Relaxed structures: InP

In InP, one In atom in 16 was replaced by Li, As or W. All runs used one cell of 32 atoms, in which the atoms and the lattice relaxed.

Li substituting for In in InP (F-43m), 1 in 16, relaxed in r2SCAN (VASP):
{"group": "I-43m", "cell": {"a": 11.762}, "sites": [["In", "6b", 0, 0, 0.5], ["In", "24g", 0.0036, 0.2474, 0.2474], ["Li", "2a", 0, 0, 0], ["P", "8c", 0.1203, 0.1203, 0.1203], ["P", "24g", 0.125, 0.125, 0.6258]]}

Li substituting for In in InP (F-43m), 1 in 16, relaxed in PBEsol (Quantum ESPRESSO):
{"group": "I-43m", "cell": {"a": 11.695}, "sites": [["In", "6b", 0, 0, 0.5], ["In", "24g", 0.0043, 0.2473, 0.2473], ["Li", "2a", 0, 0, 0], ["P", "8c", 0.1189, 0.1189, 0.1189], ["P", "24g", 0.1251, 0.1251, 0.626]]}

As substituting for In in InP (F-43m), 1 in 16, relaxed in r2SCAN (VASP):
{"group": "I-43m", "cell": {"a": 11.811}, "sites": [["As", "2a", 0, 0, 0], ["In", "6b", 0, 0, 0.5], ["In", "24g", 0.0005, 0.2498, 0.7502], ["P", "8c", 0.1246, 0.1246, 0.1246], ["P", "24g", 0.1248, 0.3749, 0.3749]]}

As substituting for In in InP (F-43m), 1 in 16, relaxed in PBEsol (Quantum ESPRESSO):
{"group": "I-43m", "cell": {"a": 11.752}, "sites": [["As", "2a", 0, 0, 0], ["In", "6b", 0, 0, 0.5], ["In", "24g", 0.0005, 0.2498, 0.7502], ["P", "8c", 0.1243, 0.1243, 0.1243], ["P", "24g", 0.1248, 0.3749, 0.3749]]}
